Tetragonal MnFe2Co from first principles

This crystal was built from MnFe2Ni (I4/mmm) by replacing Ni by Co.

We optimised the atoms and lattice with plane-wave PBEsol in our DFT code, keeping the symmetry. We then ran OFR2 (VASP) on the result. For comparison we relaxed it with the machine-learned potential MACE-MPA-0 and r2SCAN (our DFT code).

Computing times, on virtual CPUs of a shared AMD EPYC server
Method | k-points | One run
PBEsol (our DFT code) | 16×16×16 | 82 s on 1 CPU
r2SCAN (our DFT code) | 16×16×16 | 85 s on 1 CPU
OFR2 (VASP) | 16×16×16 | not given
RPA@PBEsol (VASP) | n/a | not given
MACE-MPA-0 | n/a | under 1 s on 1 CPU
PBEsol+DMFT (w2dynamics) | 20×20×20 | not given
One run is the wall time to compute the 4-atom cell from scratch, at fixed geometry with those k-points, plus any analysis of its bands, orbitals and charges, which differs between methods. The RPA's time for a cell covers about twenty starts of its program, on the primitive cell and several k-meshes, which count as one run. DMFT's k-points and times are for primitive cells, which can have fewer atoms, and one run covers its bands and all the iterations of its loop.

The formation energy's elemental references include antiferromagnetic fcc Mn. The Fermi velocity is from interpolated bands, which at times puts it 10 to 20% too low. OFR2 is an orbital-free form of r2SCAN, made for metals, which takes the density's Laplacian in place of the kinetic energy density. The density of states is a broadened average over interpolated bands, and can be 20% or more from the value at the Fermi level itself. Bulk MnFe2Co was computed with parallel spins. At its relaxed geometry under PBEsol, one antiparallel start ends about 55 meV per magnetic atom higher, and no other order was tried.

data_MnFe2Co
_symmetry_space_group_name_H-M 'I4/mmm'
_symmetry_Int_Tables_number 139
_cell_length_a 3.471
_cell_length_b 3.471
_cell_length_c 6.994
_cell_angle_alpha 90
_cell_angle_beta 90
_cell_angle_gamma 90
loop_
_atom_site_label
_atom_site_fract_x
_atom_site_fract_y
_atom_site_fract_z
Mn1 0 0 0
Fe1 0 0.5 0.25
Co1 0 0 0.5

Property | Method and value
Formation energy (eV/atom) | MACE-MPA-0 gives 0.028
Spin moment per atom (μB) | r2SCAN gives 2.70, OFR2 gives 1.16
Volume per atom (Å³) | MACE-MPA-0 gives 11.09
Bulk modulus (GPa) | MACE-MPA-0 gives 107
Density of states at E_F (states/eV per atom) | r2SCAN gives 0.71, OFR2 gives 1.21
Mean Fermi velocity (10⁵ m/s) | r2SCAN gives 4.0, OFR2 gives 2.9

The force field MEAM disagrees on the bulk modulus, giving 183 GPa. Dynamical mean-field theory (PBEsol+DMFT in w2dynamics; U = 7.3 eV and J = 0.88 eV on Co d; U = 6.6 eV and J = 0.82 eV on Fe d; U = 6 eV and J = 0.76 eV on Mn d) describes the paramagnet at 600 K. Such results depend on U and J. The paramagnet is a metal whose quasiparticles are damped, so its mass enhancement is rough. It has a mass enhancement of 2.2 and unscreened d moments of up to 1.2 μB.

At 0 K, PBEsol finds no imaginary vibration at the zone centre, though r2SCAN finds it unstable against strain. The RPA's numerical error is about 5 meV per atom in a crystal with a clear gap and 15 in one without (40 in a magnetic metal), or at times three times that, so it doesn't resolve smaller differences. Its formation energies count from magnetic elements whose own energies can be 0.1 to 0.2 eV per atom off. In RPA@PBEsol (VASP), at the PBEsol geometry and so with some strain energy, this crystal's formation energy from the elements is 0.084 eV/atom.